Relaxed structures: VCo2Al

Films of VCo2Al with (110) faces were cut to different thicknesses. Each has the bulk's composition, and bare surfaces. The in-plane lattice was held at the bulk's, and all atoms relaxed.

The (110) surface of VCo2Al (Fm-3m), 4.0 Å film, spin-polarized, relaxed in PBEsol:
8
Lattice="4.0199 0 0 0 5.685 0 0 0 15.01" pbc="T T F"
Al 2.01 2.842 6.286
Co 0 1.395 6.63
Co 0 4.29 6.63
V 2.01 0 6.682
V 0 2.842 8.328
Co 2.01 1.448 8.38
Co 2.01 4.237 8.38
Al 0 0 8.724

The (110) surface of VCo2Al (Fm-3m), 6.0 Å film, spin-polarized, relaxed in PBEsol:
12
Lattice="4.0199 0 0 0 5.685 0 0 0 17.02" pbc="T T F"
Al 2.01 2.842 6.334
V 2.01 0 6.568
Co 0 1.421 6.653
Co 0 4.264 6.653
Al 0 0 8.51
Co 2.01 1.423 8.51
V 0 2.842 8.51
Co 2.01 4.262 8.51
Co 0 1.421 10.367
Co 0 4.264 10.367
V 2.01 0 10.452
Al 2.01 2.842 10.686

The (110) surface of VCo2Al (Fm-3m), 8.0 Å film, spin-polarized, relaxed in PBEsol:
16
Lattice="4.0199 0 0 0 5.685 0 0 0 19.03" pbc="T T F"
Al 2.01 2.842 6.333
V 2.01 0 6.566
Co 0 1.399 6.674
Co 0 4.286 6.674
V 0 2.842 8.431
Co 2.01 1.416 8.493
Co 2.01 4.269 8.493
Al 0 0 8.576
Co 0 1.427 10.537
Al 2.01 2.842 10.453
Co 0 4.258 10.537
V 2.01 0 10.599
Co 2.01 1.443 12.356
Co 2.01 4.242 12.356
V 0 2.842 12.464
Al 0 0 12.697
